CdPt2In (Pmm2)

This crystal was modelled from MgPt2In (Pmm2) by replacing Mg by Cd.

How was it computed?
The geometry is from r2SCAN (our DFT code, 500 eV cutoff) under symmetry constraints. Values from the hybrid HSE06 (our DFT code), PBEsol (our DFT code) and the machine-learned potential PET-OMat-S follow a separate relaxation.

Computing times, on virtual CPUs of a shared AMD EPYC server
Method | k-points | One run
r2SCAN (our DFT code) | 12×8×8 | 91 s on 1 CPU
r2SCAN (VASP) | 12×8×8 | not given
PBEsol (our DFT code) | 12×8×8 | 61 s on 1 CPU
SCAN (VASP) | 12×8×8 | not given
HISS (our DFT code) | 10×7×7 | 51 s on 4 CPUs
HSE06 (our DFT code) | 10×7×7 | 53 s on 4 CPUs
PET-OMat-S | n/a | under 1 s on 1 CPU
One run is the wall time to compute the 4-atom cell from scratch, at fixed geometry with those k-points, plus any analysis of its bands, orbitals and charges, which differs between methods.

A machine-learned potential finds that this structure, once disturbed, distorts and gains at least 7 meV per atom. The Fermi velocity is from interpolated bands, which at times puts it 10 to 20% too low. HSE06 tends to make a metal's bands too wide and its moments too large, so a GGA is often nearer to measurement. The density of states is a broadened average over interpolated bands, and can be 20% or more from the value at the Fermi level itself.

Where are the atoms?
Orthorhombic, Pmm2 (No. 25), with a = 2.950 Å, b = 4.822 Å, c = 4.885 Å
Cd 1a (0, 0, 0.994)
In 1b (0, 1/2, 0.556)
Pt 1c (1/2, 0, 0.489), 1d (1/2, 1/2, 0.060)

What does the calculation predict?
Formation energy (eV/atom): r2SCAN gives −0.454, HSE06 gives −0.535, PBEsol gives −0.376, PET-OMat-S gives −0.357
Volume per atom (Å³): r2SCAN gives 17.38, HSE06 gives 17.36, PBEsol gives 17.02, PET-OMat-S gives 17.91
Bulk modulus (GPa): HSE06 gives 153, PBEsol gives 164, PET-OMat-S gives 136
Density of states at E_F (states/eV per atom): r2SCAN gives 0.26, HSE06 gives 0.24, PBEsol gives 0.27
Highest phonon at Γ (cm⁻¹): r2SCAN gives 171, HSE06 gives 173, PBEsol gives 177, PET-OMat-S gives 164
Mean Fermi velocity (10⁵ m/s): r2SCAN gives 11.6, HSE06 gives 12.5, PBEsol gives 10.8

It has no band gap in r2SCAN. It has none in HISS or HSE06 either.

What is known of its stability?
At 0 K, r2SCAN finds no imaginary vibration at the zone centre, though PET-OMat-S finds a vibration that is very soft or unstable. BLYP in the program VASP relaxes the crystal into a higher symmetry, or very nearly so.